Relaxed structures: C

Films of C with (0001) faces were cut to different thicknesses. Hydrogen caps every broken bond. The in-plane lattice was held at the bulk's, and all atoms relaxed.

The (0001) surface of C (P63/mmc), 6.2 Å film, hydrogen-capped, relaxed in PBEsol (VASP):
8
Lattice="2.5009 0 0 -1.2505 2.1659 0 0 0 19.9269" pbc="T T F"
H 0 1.444 6.529
C 0 1.444 7.643
C 1.25 0.722 8.133
C 1.25 0.722 9.703
C 0 1.444 10.224
C 0 1.444 11.793
C 1.25 0.722 12.284
H 1.25 0.722 13.398

The (0001) surface of C (P63/mmc), 8.3 Å film, hydrogen-capped, relaxed in PBEsol (VASP):
10
Lattice="2.5009 0 0 -1.2505 2.1659 0 0 0 22.0088" pbc="T T F"
H 0 1.444 6.529
C 0 1.444 7.642
C 1.25 0.722 8.133
C 1.25 0.722 9.703
C 0 1.444 10.224
C 0 1.444 11.785
C 1.25 0.722 12.306
C 1.25 0.722 13.875
C 0 1.444 14.366
H 0 1.444 15.48

The (0001) surface of C (P63/mmc), 10.4 Å film, hydrogen-capped, relaxed in PBEsol (VASP):
12
Lattice="2.5009 0 0 -1.2505 2.1659 0 0 0 24.0907" pbc="T T F"
H 0 1.444 6.529
C 0 1.444 7.642
C 1.25 0.722 8.133
C 1.25 0.722 9.702
C 0 1.444 10.224
C 0 1.444 11.784
C 1.25 0.722 12.307
C 1.25 0.722 13.867
C 0 1.444 14.388
C 0 1.444 15.958
C 1.25 0.722 16.448
H 1.25 0.722 17.562

The (0001) surface of C (P63/mmc), 12.5 Å film, hydrogen-capped, relaxed in PBEsol (VASP):
14
Lattice="2.5009 0 0 -1.2505 2.1659 0 0 0 26.1726" pbc="T T F"
H 0 1.444 6.528
C 0 1.444 7.642
C 1.25 0.722 8.133
C 1.25 0.722 9.702
C 0 1.444 10.224
C 0 1.444 11.784
C 1.25 0.722 12.307
C 1.25 0.722 13.866
C 0 1.444 14.389
C 0 1.444 15.949
C 1.25 0.722 16.47
C 1.25 0.722 18.04
C 0 1.444 18.531
H 0 1.444 19.644
